Crystal record: YTi2As3 (I4/mmm)

This crystal was modelled from YSc2Sb3 (I4/mmm) by replacing Sb by As, then replacing Sc by Ti.

Method
VASP relaxed the cell in r2SCAN, with PBE PAW potentials (Ti_sv, As, Y_sv), a 500 eV cutoff, Gaussian smearing of 0.1 eV. That geometry also served for the hybrid HSE06 (VASP). A copy was also relaxed with PBEsol (GPAW) and the machine-learned potential SevenNet-l3i5.

Computing times, on virtual CPUs of a shared Intel Xeon server
Method | k-points | One run
r2SCAN (VASP) | 9×9×9 | not given
PBEsol (GPAW) | 9×9×9 | 3.2 min on 6 CPUs
MS-B86bl (VASP) | 9×9×9 | not given
HSE06 (VASP) | 8×8×8 | not given
SevenNet-l3i5 | n/a | under 1 s on 1 CPU
PBEsol+DMFT (w2dynamics) | 10×10×10 | not given
One run is the wall time to compute the 6-atom cell from scratch, at fixed geometry with those k-points, plus any analysis of its bands, orbitals and charges, which differs between methods. HSE06 (VASP) takes its exact exchange from every second k-point along each axis. DMFT's k-points and times are for primitive cells, which can have fewer atoms, and one run covers its bands and all the iterations of its loop.

HSE06 tends to make a metal's bands too wide and its moments too large, so a GGA is often nearer to measurement. The density of states is a broadened average over interpolated bands, and can be 20% or more from the value at the Fermi level itself.

Structure
data_YTi2As3
_symmetry_space_group_name_H-M 'I4/mmm'
_symmetry_Int_Tables_number 139
_cell_length_a 3.848
_cell_length_b 3.848
_cell_length_c 16.043
_cell_angle_alpha 90
_cell_angle_beta 90
_cell_angle_gamma 90
loop_
_atom_site_label
_atom_site_fract_x
_atom_site_fract_y
_atom_site_fract_z
Ti1 0 0 0.3346
Y1 0 0 0
As1 0 0 0.5
As2 0 0 0.1751

Properties
Property | Method and value
Formation energy (eV/atom) | r2SCAN gives −1.132, PBEsol gives −1.001, SevenNet-l3i5 gives −0.973
Volume per atom (Å³) | r2SCAN gives 19.80, PBEsol gives 19.08, SevenNet-l3i5 gives 19.91
Density of states at E_F (states/eV per atom) | r2SCAN gives 0.75, HSE06 gives 0.51, PBEsol gives 0.71

It has no band gap in r2SCAN, and the states at the Fermi level are mainly Ti d. It has none in HSE06 either. Dynamical mean-field theory (PBEsol+DMFT in w2dynamics; U = 3.7 eV and J = 0.57 eV on Ti d; a static U of 2 eV on As p) describes the paramagnet at 600 K. Such results depend on U and J, and some true Mott insulators stay metals. The paramagnet is a Fermi liquid. It has a mass enhancement of 1.3 and no large unscreened d moment.

Stability
At 0 K, SevenNet-l3i5 finds it unstable against strain.